Computed properties of MoSn3S6Se2 (Pm)

MoSn3S6Se2 was derived from WSn3S6Se2 (Pm; itself made from SnS2 by substitution) by replacing W by Mo.

rev-vdW-DF2: plane-wave DFT (VASP), gave the structure

Computing times, on virtual CPUs of a shared Intel Xeon server
Method | k-points | One run
rev-vdW-DF2 (VASP) | 5×9×3 | 2.2 min on 8 CPUs
r2SCAN+rVV10 (VASP) | 5×9×3 | 5.5 min on 4 CPUs
MGGAC (VASP) | 5×9×3 | 3.3 min on 4 CPUs
HSE06 (VASP) | 3×5×2 | 9.7 min on 16 CPUs
One run is the wall time to compute the 12-atom cell from scratch, at fixed geometry with those k-points, plus any analysis of its bands, orbitals and charges, which differs between methods.

A machine-learned potential finds that this structure, once disturbed, distorts and gains at least 21 meV per atom. The formation energy's elemental references include the S8 molecule. The density of states is a broadened average over interpolated bands, and can be 20% or more from the value at the Fermi level itself. A review of the runs doubts the density of states, as the average over energy may be far from the value at the Fermi level itself, and can even change the other way.

Formation energy (eV/atom): rev-vdW-DF2 gives −0.474
Volume per atom (Å³): rev-vdW-DF2 gives 22.98
Density of states within 0.4 eV of E_F (states/eV per atom): rev-vdW-DF2 gives 0.26

It has no band gap in rev-vdW-DF2, and the states at the Fermi level are mainly Mo d and S p.

The crystal is monoclinic (Pm). Its primitive cell in extended XYZ format, in Å:
12
Lattice="6.5372 0 0.0381 0 3.6261 0 0.0741 0 11.6352" pbc="T T T"
S 4.445 0 2.908
S 5.5 1.813 8.824
S 6.479 0 0.16
S 0.965 1.813 2.923
S 3.208 1.813 0.136
S 3.604 1.813 5.727
Se 6.412 0 5.795
Se 2.227 0 8.634
Sn 4.399 0 10.29
Sn 2.28 0 4.506
Sn 1.106 1.813 10.274
Mo 5.543 1.813 4.081